Relaxed structures: GeSiO4

In GeSiO4, every Ge atom was replaced by Ti, Sn or Hf. Each began in the structure of GeSiO4, and the atoms and the lattice relaxed within its symmetry.

GeSiO4 (Pmma), unstable to distortion according to a learned potential, relaxed in PBE (VASP):
{"group": "Pmma", "cell": {"a": 5.432, "b": 5.458, "c": 7.768}, "sites": [["Ge", "2f", 0.25, 0.5, 0.8642], ["O", "2b", 0, 0.5, 0], ["O", "2c", 0, 0, 0.5], ["O", "4k", 0.25, 0.243, 0.7343], ["Si", "2e", 0.25, 0, 0.6153]]}

HfSiO4 (Pmma), unstable to distortion according to a learned potential, relaxed in PBE (VASP):
{"group": "Pmma", "cell": {"a": 5.583, "b": 5.935, "c": 8.364}, "sites": [["Hf", "2f", 0.25, 0.5, 0.843], ["O", "2b", 0, 0.5, 0], ["O", "2c", 0, 0, 0.5], ["O", "4k", 0.25, 0.2265, 0.7141], ["Si", "2e", 0.25, 0, 0.604]]}

HfSiO4 (Pmma), held on the lattice of GeSiO4, relaxed in PBE (VASP):
{"group": "Pmma", "cell": {"a": 5.432, "b": 5.458, "c": 7.768}, "sites": [["Hf", "2f", 0.25, 0.5, 0.8446], ["O", "2b", 0, 0.5, 0], ["O", "2c", 0, 0, 0.5], ["O", "4k", 0.25, 0.2305, 0.7073], ["Si", "2e", 0.25, 0, 0.5946]]}
